Relaxed structures: Ag2InGaGeO6

In Ag2InGaGeO6, every In atom was replaced by Al, Y or Bi. Each began in the structure of Ag2InGaGeO6, and the atoms and the lattice relaxed within its symmetry.

Ag2AlGaGeO6 (C2), relaxed in PBEsol (VASP):
{"group": "C2", "cell": {"a": 5.025, "b": 8.732, "c": 6.318, "beta": 103.02}, "sites": [["Ag", "2a", 0, 0.165, 0], ["Ag", "2a", 0, 0.8313, 0], ["Al", "2b", 0, 0.6627, 0.5], ["Ga", "2b", 0, 0.3388, 0.5], ["Ge", "2b", 0, 0.0006, 0.5], ["O", "4c", 0.107, 0.8312, 0.338], ["O", "4c", 0.1231, 0.1641, 0.3373], ["O", "4c", 0.1362, 0.5056, 0.3451]]}

Ag2YGaGeO6 (C2), relaxed in PBEsol (VASP):
{"group": "C2", "cell": {"a": 5.349, "b": 9.329, "c": 6.295, "beta": 100.31}, "sites": [["Ag", "2a", 0, 0.1673, 0], ["Ag", "2a", 0, 0.8484, 0], ["Ga", "2b", 0, 0.3364, 0.5], ["Ge", "2b", 0, 0.9967, 0.5], ["O", "4c", 0.09, 0.1622, 0.3333], ["O", "4c", 0.1352, 0.8509, 0.3277], ["O", "4c", 0.1683, 0.482, 0.343], ["Y", "2b", 0, 0.6611, 0.5]]}

Ag2GaBiGeO6 (C2), relaxed in PBEsol (VASP):
{"group": "C2", "cell": {"a": 5.414, "b": 9.481, "c": 6.33, "beta": 99.59}, "sites": [["Ag", "2a", 0, 0.166, 0], ["Ag", "2a", 0, 0.8551, 0], ["Bi", "2b", 0, 0.6587, 0.5], ["Ga", "2b", 0, 0.3345, 0.5], ["Ge", "2b", 0, 0.9946, 0.5], ["O", "4c", 0.0791, 0.1606, 0.3309], ["O", "4c", 0.1444, 0.8589, 0.3235], ["O", "4c", 0.1728, 0.476, 0.3403]]}

Ag2YGaGeO6 (C2), held on the lattice of Ag2InGaGeO6, relaxed in r2SCAN (VASP):
{"group": "C2", "cell": {"a": 5.259, "b": 9.144, "c": 6.324, "beta": 99.42}, "sites": [["Ag", "2a", 0, 0.1707, 0], ["Ag", "2a", 0, 0.8496, 0], ["Ga", "2b", 0, 0.3354, 0.5], ["Ge", "2b", 0, 0.9964, 0.5], ["O", "4c", 0.0912, 0.1612, 0.3333], ["O", "4c", 0.1409, 0.8522, 0.3281], ["O", "4c", 0.1702, 0.4802, 0.3388], ["Y", "2b", 0, 0.6607, 0.5]]}

Ag2YGaGeO6 (C2), held on the lattice of Ag2InGaGeO6, relaxed in PBEsol (VASP):
{"group": "C2", "cell": {"a": 5.264, "b": 9.155, "c": 6.313, "beta": 100.49}, "sites": [["Ag", "2a", 0, 0.1689, 0], ["Ag", "2a", 0, 0.8481, 0], ["Ga", "2b", 0, 0.3361, 0.5], ["Ge", "2b", 0, 0.9967, 0.5], ["O", "4c", 0.0879, 0.1621, 0.3318], ["O", "4c", 0.1362, 0.8514, 0.3265], ["O", "4c", 0.1663, 0.4811, 0.3389], ["Y", "2b", 0, 0.6609, 0.5]]}
